Crystal record: Ga3AlB2AsSb5 (Cm)

Ga3AlB2AsSb5 was derived from Ga3Al3AsSb5 (Cm; itself made from GaAlSb2 by substitution) by replacing 66.7% of the Al by B in an ordered pattern.

How was it computed?
The geometry is from LDA (our DFT code, 420 eV cutoff) under symmetry constraints. Single-point runs followed with the hybrid HSE06 (VASP). Values from the machine-learned potential PET-OMat-S follow a separate relaxation.

Computing times, on virtual CPUs of a shared Intel Xeon (Granite Rapids) server
Method | k-points | One run
LDA (our DFT code) | 6×4×3 | 3.6 min on 2 CPUs
HSE06 (VASP) | 3×2×2 | not given
PET-OMat-S | n/a | under 1 s on 1 CPU
One run is the wall time to compute the 12-atom cell from scratch, at fixed geometry with those k-points, plus any analysis of its bands, orbitals and charges, which differs between methods.

Where are the atoms?
data_Ga3AlB2AsSb5
_symmetry_space_group_name_H-M 'Cm'
_symmetry_Int_Tables_number 8
_cell_length_a 20.923
_cell_length_b 4.012
_cell_length_c 7.03
_cell_angle_alpha 90
_cell_angle_beta 109.19
_cell_angle_gamma 90
loop_
_atom_site_label
_atom_site_fract_x
_atom_site_fract_y
_atom_site_fract_z
B1 0.6633 0 0.3231
B2 0.002 0 0.0309
Al1 0.3346 0 0.6624
Ga1 0.8405 0 0.1713
Ga2 0.1613 0 0.835
Ga3 0.499 0 0.4849
As1 0.9623 0 0.2726
Sb1 0.78 0 0.4355
Sb2 0.2903 0 0.9576
Sb3 0.1193 0 0.1468
Sb4 0.6283 0 0.5959
Sb5 0.4691 0 0.834

Al has 4 Sb at 2.54 to 2.67 Å.

What does the calculation predict?
Property | LDA | HSE06 | PET-OMat-S
Band gap (eV) | 0.00 | 0.41 | n/a
Formation energy (eV/atom) | 0.138 | n/a | 0.126
Volume per atom (Å³) | 23.22 | n/a | 24.91
Bulk modulus (GPa) | n/a | n/a | 57

It has no band gap in LDA.

What is known of its stability?
At 0 K, PET-OMat-S finds no imaginary vibration in a supercell of 24 atoms. In LDA it is unstable against its elements.